Relaxed structures: InAsS3

In a sheet of InAsS3, one As atom in 4 was replaced by Si, P or Ti. All runs used one cell of 20 atoms, in which the atoms and the in-plane lattice relaxed.

A sheet of InAsS3, relaxed in r2SCAN (our DFT code):
20
Lattice="-3.6942 6.3671 0 -3.6942 -6.3671 0 0 0 19.4514" pbc="T T F"
S -3.694 -2.173 6.545
S -3.694 4.195 6.545
S -5.541 1.137 6.665
S -1.847 1.137 6.665
As -5.541 3.176 7.753
As -1.847 3.176 7.753
In -3.694 -6.365 8.12
In -3.694 0.002 8.12
S -3.694 -4.137 9.742
S -5.541 -0.953 9.709
S -1.847 -0.953 9.709
S -3.694 2.23 9.742
In -5.541 -3.181 11.331
In -1.847 -3.181 11.331
As -3.694 -0.007 11.699
As -3.694 6.36 11.699
S -3.694 -2.046 12.787
S -3.694 4.321 12.787
S -5.541 1.011 12.907
S -1.847 1.011 12.907

A sheet of InAsS3, relaxed in PBEsol (our DFT code):
20
Lattice="-3.6675 6.3201 0 -3.6675 -6.3201 0 0 0 19.4514" pbc="T T F"
S -3.668 -2.171 6.604
S -3.668 4.149 6.604
S -5.501 1.15 6.674
S -1.834 1.15 6.674
As -5.501 -3.159 7.861
As -1.834 -3.159 7.861
In -3.668 -6.318 8.071
In -3.668 0.002 8.071
S -3.668 -4.122 9.733
S -5.501 -0.962 9.718
S -1.834 -0.962 9.718
S -3.668 2.199 9.733
In -5.501 -3.158 11.38
In -1.834 -3.158 11.38
As -3.668 -6.319 11.59
As -3.668 0.001 11.59
S -3.668 -2.01 12.778
S -5.501 0.989 12.847
S -1.834 0.989 12.847
S -3.668 4.31 12.778

A sheet of InAsS3, relaxed in HSEsol (our DFT code):
20
Lattice="-3.6512 6.2812 0 -3.6512 -6.2812 0 0 0 19.4514" pbc="T T F"
S -3.651 -2.155 6.6
S -3.651 4.126 6.6
S -5.477 1.13 6.7
S -1.826 1.13 6.7
As -5.477 3.137 7.814
As -1.826 3.137 7.814
In -3.651 -0.001 8.121
In 0 -0.001 8.121
S -3.651 -4.077 9.734
S -5.477 -0.937 9.718
S -1.826 -0.937 9.718
S -3.651 2.204 9.734
In -1.826 -3.142 11.331
In -1.826 3.139 11.331
As -3.651 -0.004 11.637
As -3.651 6.278 11.637
S -3.651 -2.011 12.752
S -3.651 4.27 12.752
S -5.477 0.985 12.851
S -1.826 0.985 12.851

A sheet of InAsS3, relaxed in HSE06 (VASP):
20
Lattice="-3.6781 6.3431 0 -3.6781 -6.3431 0 0 0 19.4514" pbc="T T F"
S -3.678 -2.182 6.569
S -3.678 4.161 6.569
S -5.517 1.142 6.68
S -1.839 1.142 6.68
As -5.517 3.165 7.776
As -1.839 3.165 7.776
In -3.678 -0.001 8.122
In 0 -0.001 8.122
S -3.678 -4.11 9.742
S -5.517 -0.939 9.71
S -1.839 -0.939 9.71
S -3.678 2.233 9.742
In -1.839 -3.172 11.329
In -1.839 3.171 11.329
As -3.678 -0.007 11.676
As -3.678 6.337 11.676
S -3.678 -2.03 12.771
S -3.678 4.313 12.771
S -5.517 0.99 12.883
S -1.839 0.99 12.883

Si substituting for As in a sheet of InAsS3, 1 in 4, spin-polarized, relaxed in r2SCAN (our DFT code):
20
Lattice="-3.6741 6.3312 0 -3.6741 -6.3312 0 0 0 19.4514" pbc="T T F"
S -3.674 -2.136 6.542
S -3.674 4.124 6.548
S -5.498 1.136 6.66
S -1.851 1.136 6.66
As -5.493 -3.188 7.755
As -1.855 -3.188 7.755
In -3.674 6.296 8.042
In -3.674 0.013 8.203
S -3.674 2.224 9.725
S -5.585 -0.9 9.809
S -1.763 -0.9 9.809
S -3.674 -4.286 9.876
In -5.518 -3.149 11.365
In -1.831 -3.149 11.365
Si -3.674 -6.289 11.566
As -3.674 -0.004 11.734
S -3.674 4.409 12.671
S -3.674 -2.022 12.831
S -5.636 0.972 12.798
S -1.712 0.972 12.798

Si substituting for As in a sheet of InAsS3, 1 in 4, spin-polarized, relaxed in PBEsol (our DFT code):
20
Lattice="-3.639 6.2883 0 -3.639 -6.2883 0 0 0 19.4514" pbc="T T F"
S -3.639 -2.142 6.6
S -3.639 4.082 6.6
S -5.434 1.16 6.666
S -1.844 1.16 6.666
As -5.465 3.13 7.869
As -1.813 3.13 7.869
In -3.639 6.271 7.985
In -3.639 0.001 8.147
S -3.639 2.19 9.726
S -3.639 -4.248 9.838
S -5.551 -0.899 9.817
S -1.727 -0.899 9.817
In -5.458 -3.13 11.41
In -1.82 -3.13 11.41
Si -3.639 -6.272 11.459
As -3.639 0.007 11.639
S -5.592 0.942 12.746
S -1.686 0.942 12.746
S -3.639 4.392 12.676
S -3.639 -1.987 12.828

Si substituting for As in a sheet of InAsS3, 1 in 4, spin-polarized, relaxed in HSE06 (VASP):
20
Lattice="-3.6537 6.3107 0 -3.6537 -6.3107 0 0 0 19.4514" pbc="T T F"
S -3.654 -2.139 6.573
S -3.654 4.097 6.57
S -5.462 1.15 6.675
S -1.846 1.15 6.675
As -5.463 -3.172 7.788
As -1.844 -3.172 7.788
In -3.654 6.276 8.02
In -3.654 0.023 8.221
S -3.654 2.225 9.722
S -5.579 -0.886 9.81
S -1.728 -0.886 9.81
S -3.654 -4.261 9.872
In -5.475 3.162 11.377
In -1.833 3.162 11.377
Si -3.654 -6.288 11.505
As -3.654 -0.003 11.718
S -3.654 4.398 12.652
S -3.654 -2.009 12.823
S -5.599 0.945 12.768
S -1.708 0.945 12.768

P substituting for As in a sheet of InAsS3, 1 in 4, relaxed in r2SCAN (our DFT code):
20
Lattice="-3.6947 6.3261 0 -3.6947 -6.3261 0 0 0 19.4514" pbc="T T F"
S -3.695 -2.189 6.496
S -3.695 4.236 6.59
S -5.562 1.135 6.668
S -1.827 1.135 6.668
As -5.527 -3.16 7.749
As -1.862 -3.16 7.749
In -3.695 -0.026 8.028
In -3.695 -6.288 8.243
S -3.695 -4.096 9.695
S -5.452 -0.937 9.732
S -1.937 -0.937 9.732
S -3.695 2.242 9.768
In -5.548 3.14 11.336
In -1.841 3.14 11.336
As -3.695 -0.064 11.546
P 0 -0.001 11.857
S -3.695 -2.031 12.737
S -3.695 4.363 12.808
S -5.701 0.951 12.888
S -1.688 0.951 12.888

P substituting for As in a sheet of InAsS3, 1 in 4, relaxed in PBEsol (our DFT code):
20
Lattice="-3.6633 6.2786 0 -3.6633 -6.2786 0 0 0 19.4514" pbc="T T F"
S -3.663 -2.188 6.561
S -3.663 4.178 6.637
S -5.51 1.142 6.678
S -1.817 1.142 6.678
As -5.481 -3.13 7.856
As -1.846 -3.13 7.856
In -3.663 -0.026 8.013
In -3.663 -6.249 8.166
S -3.663 -4.094 9.704
S -5.428 -0.943 9.743
S -1.899 -0.943 9.743
S -3.663 2.205 9.755
In -5.486 -3.15 11.369
In -1.84 -3.15 11.369
As -3.663 -0.042 11.489
P -3.663 -6.272 11.723
S -3.663 -1.997 12.751
S -5.643 0.933 12.824
S -1.683 0.933 12.824
S -3.663 4.359 12.776

P substituting for As in a sheet of InAsS3, 1 in 4, relaxed in HSEsol (our DFT code):
20
Lattice="-3.6519 6.2396 0 -3.6519 -6.2396 0 0 0 19.4514" pbc="T T F"
S -3.652 -2.168 6.556
S -3.652 4.165 6.642
S -5.5 1.127 6.704
S -1.804 1.127 6.704
As -5.465 -3.111 7.81
As -1.839 -3.111 7.81
In -3.652 -0.025 8.037
In -3.652 -6.204 8.241
S -3.652 -4.039 9.694
S -5.392 -0.921 9.743
S -1.912 -0.921 9.743
S -3.652 2.215 9.751
In -5.484 3.092 11.333
In -1.819 3.092 11.333
As -3.652 -0.054 11.498
P -3.652 6.238 11.784
S -3.652 -1.995 12.707
S -5.634 0.925 12.83
S -1.67 0.925 12.83
S -3.652 4.308 12.763

P substituting for As in a sheet of InAsS3, 1 in 4, relaxed in HSE06 (VASP):
20
Lattice="-3.6819 6.2987 0 -3.6819 -6.2987 0 0 0 19.4514" pbc="T T F"
S -3.682 -2.196 6.52
S -3.682 4.213 6.624
S -5.547 1.143 6.683
S -1.817 1.143 6.683
As -5.509 -3.141 7.774
As -1.855 -3.141 7.774
In -3.682 -0.028 8.013
In -3.682 -6.252 8.263
S -3.682 -4.064 9.688
S -5.419 -0.924 9.734
S -1.945 -0.924 9.734
S -3.682 2.248 9.765
In -5.528 3.109 11.345
In -1.835 3.109 11.345
As -3.682 -0.067 11.499
P -3.682 6.293 11.842
S -3.682 -2.014 12.71
S -3.682 4.351 12.794
S -5.691 0.924 12.863
S -1.673 0.924 12.863

Ti substituting for As in a sheet of InAsS3, 1 in 4, spin-polarized, relaxed in r2SCAN (our DFT code):
20
Lattice="-3.6869 6.3893 0 -3.6869 -6.3893 0 0 0 19.4514" pbc="T T F"
S -3.687 4.083 6.499
S -3.687 -2.14 6.636
S -5.504 1.139 6.655
S -1.87 1.139 6.655
As -5.512 3.145 7.785
As -1.861 3.145 7.785
In -3.687 6.293 7.922
In -3.687 0.034 8.254
S -5.65 -0.909 9.702
S -1.724 -0.909 9.702
S -3.687 2.26 9.732
S -3.687 -4.206 9.902
Ti -3.687 -6.328 11.418
In -5.511 3.211 11.44
In -1.863 3.211 11.44
As -3.687 0.023 11.787
S -3.687 4.415 12.701
S -5.536 0.99 12.821
S -1.838 0.99 12.821
S -3.687 -2.033 12.86

Ti substituting for As in a sheet of InAsS3, 1 in 4, spin-polarized, relaxed in PBEsol (our DFT code):
20
Lattice="-3.66 6.3628 0 -3.66 -6.3628 0 0 0 19.4514" pbc="T T F"
S -3.66 4.097 6.627
S -3.66 -2.142 6.701
S -5.474 1.189 6.673
S -1.846 1.189 6.673
As -5.467 3.153 7.934
As -1.853 3.153 7.934
In -3.66 6.337 7.943
In -3.66 0.029 8.129
S -3.66 2.191 9.701
S -5.569 -0.938 9.756
S -1.751 -0.938 9.756
S -3.66 -4.235 9.851
Ti -3.66 -6.336 11.319
In -5.48 3.193 11.466
In -1.84 3.193 11.466
As -3.66 -0.007 11.639
S -5.551 0.943 12.717
S -1.769 0.943 12.717
S -3.66 4.444 12.662
S -3.66 -1.976 12.85

Ti substituting for As in a sheet of InAsS3, 1 in 4, spin-polarized, relaxed in HSEsol (our DFT code):
20
Lattice="-3.643 6.3083 0 -3.643 -6.3083 0 0 0 19.4514" pbc="T T F"
S -3.643 4.02 6.559
S -3.643 -2.122 6.688
S -5.437 1.135 6.689
S -1.849 1.135 6.689
As -5.449 3.114 7.849
As -1.837 3.114 7.849
In -3.643 6.215 7.923
In -3.643 0.038 8.245
S -5.574 -0.907 9.688
S -1.712 -0.907 9.688
S -3.643 2.234 9.731
S -3.643 -4.14 9.879
Ti -3.643 -6.249 11.355
In -5.441 3.162 11.446
In -1.845 3.162 11.446
As -3.643 0.025 11.723
S -3.643 4.369 12.679
S -3.643 -2.002 12.817
S -5.454 0.968 12.784
S -1.832 0.968 12.784

Ti substituting for As in a sheet of InAsS3, 1 in 4, spin-polarized, relaxed in HSE06 (our DFT code):
20
Lattice="-3.6725 6.3866 0 -3.6725 -6.3866 0 0 0 19.4514" pbc="T T F"
S -3.672 4.066 6.519
S -3.672 -2.144 6.661
S -5.482 1.155 6.663
S -1.863 1.155 6.663
As -5.495 3.151 7.807
As -1.85 3.151 7.807
In -3.672 6.282 7.895
In -3.672 0.058 8.26
S -5.629 -0.903 9.67
S -1.715 -0.903 9.67
S -3.672 2.272 9.735
S -3.672 -4.186 9.915
Ti -3.672 -6.327 11.367
In -5.486 3.184 11.47
In -1.859 3.184 11.47
As -3.672 0.018 11.765
S -3.672 4.417 12.684
S -3.672 -2.025 12.848
S -5.492 0.97 12.823
S -1.853 0.97 12.823
